Trigonal TiCuB from first principles

TiCuB was derived from TiAuB (P-3m1) by replacing Au by Cu.

Structure relaxed by r2SCAN in the program VASP. Also run on that structure: RPA@r2SCAN (VASP). Relaxed separately: PBEsol (Quantum ESPRESSO) and the machine-learned potential MACE-MPA-0.

Computing times, on virtual CPUs of a shared Intel Xeon server
Method | k-points | One run
r2SCAN (VASP) | 14×14×4 | not given
PBEsol (Quantum ESPRESSO) | 14×14×4 | 92 s on 8 CPUs
TPSS (VASP) | 14×14×4 | not given
RPA@r2SCAN (VASP) | n/a | not given
MACE-MPA-0 | n/a | under 1 s on 1 CPU
One run is the wall time to compute the 6-atom cell from scratch, at fixed geometry with those k-points, plus any analysis of its bands, orbitals and charges, which differs between methods. The RPA's time for a cell covers about twenty starts of its program, on the primitive cell and several k-meshes, which count as one run.

The RPA's numerical error is about 5 meV per atom in a crystal with a clear gap and 15 in one without, or at times three times that, so it doesn't resolve smaller differences. The density of states is a broadened average over interpolated bands, and can be 20% or more from the value at the Fermi level itself.

The crystal is trigonal (P-3m1). Its primitive cell in extended XYZ format, in Å:
6
Lattice="2.9857 0 0 -1.4928 2.5857 0 0 0 8.9918" pbc="T T T"
B 0 1.724 8.98
B 1.493 0.862 0.011
Ti 0 0 1.579
Ti 0 0 7.412
Cu 0 1.724 3.614
Cu 1.493 0.862 5.378

Property | Method and value
Formation energy (eV/atom) | r2SCAN gives −0.456, PBEsol gives −0.468, RPA@r2SCAN gives −0.427, MACE-MPA-0 gives −0.463
Volume per atom (Å³) | r2SCAN gives 11.57, PBEsol gives 11.32, MACE-MPA-0 gives 11.52
Bulk modulus (GPa) | MACE-MPA-0 gives 142
Density of states at E_F (states/eV per atom) | r2SCAN gives 0.43, PBEsol gives 0.47

It has no band gap in r2SCAN, and the states at the Fermi level are mainly Ti d.

At 0 K, MACE-MPA-0 finds no imaginary vibration in a supercell of 24 atoms.